Crystal record: Er2TbCo13C2 (P6/mmm)

The starting structure is that of Er3Ni13B2 (Cmmm), with the Er on one of its sites replaced by Tb, Ni replaced by Co, and B replaced by C.

VASP relaxed the atoms and the lattice in PBE, with PBE PAW potentials (C, Co, Tb_3, Er_3), a 520 eV cutoff, Gaussian smearing of 0.1 eV and 6×6×3 k-points along the computed cell's own vectors. The spins are collinear and spin–orbit coupling is left out, so no moment has an orbital part. An atom's moment is the part within a sphere round it, so the atoms' moments needn't add up to the cell's. In a test, such moments on V to Ni lay typically 0.2 to 0.4 μB from measured ordered moments.

Computing times, on virtual CPUs of a shared server
Method | k-points | Work | Runs | Total CPU time
PBE (VASP) | 6×6×3 | 1 cell of 18 atoms, relaxed | 4 | 4.8 h
A total includes any relaxation, mostly from another method's geometry, and further runs for band edges, spin states, other properties or references, whose cells and meshes can differ.

The 4f electrons of Tb are frozen in the core, as in Tb³⁺, so no computed moment includes theirs. By Hund's rules the free ion has 9 μB, from spin and orbit together, and a crystal's field can lower that. The 4f electrons of Er are frozen in the core, as in Er³⁺, so no computed moment includes theirs. By Hund's rules the free ion has 9 μB, from spin and orbit together, and a crystal's field can lower that. The PBE formation energy is against the pure elements, each relaxed by the same method, and has no fitted corrections. In a test on known compounds, such values lay typically 0.05 eV per atom from measured enthalpies, and over 0.18 in one case of ten. It doesn't show whether the crystal is stable against other compounds.

Net spin moment of the 18-atom cell, without the 4f electrons of Tb and Er: PBE gives 12.79 μB
Formation energy: PBE gives −0.148 eV/atom
Volume: PBE gives 12.54 Å³ per atom

In PBE the state given has parallel spins, and no gap or one of under 0.1 eV. Its spins started with sizes of 2.5 μB on Co. The crystal was first relaxed from a start with parallel spins, and two other patterns of signs were then tried at that geometry. Both ended with much the same moments as the first. An order that wasn't tried may lie lower. The relaxation kept the symmetry of the atoms and their starting spins. Any distortions of under 0.02 Å were then averaged out. The crystal started in the space group Cmmm and ended in P6/mmm.

The crystal is hexagonal, P6/mmm (No. 191), with a = 4.963 Å, c = 10.582 Å. These and the sites are of the conventional cell, and the computed one has 18 atoms.

Element | Site | Position | Spin moment in PBE, without the 4f electrons of Tb and Er (μB)
C | 2c | 1/3, 2/3, 0 | −0.01
Co | 3g | 0, 1/2, 1/2 | 1.54
Co | 4h | 1/3, 2/3, 0.3164 | 1.57
Co | 6i | 0, 1/2, 0.1260 | 0.46
Tb | 1a | 0, 0, 0 | −0.12
Er | 2e | 0, 0, 0.3202 | −0.27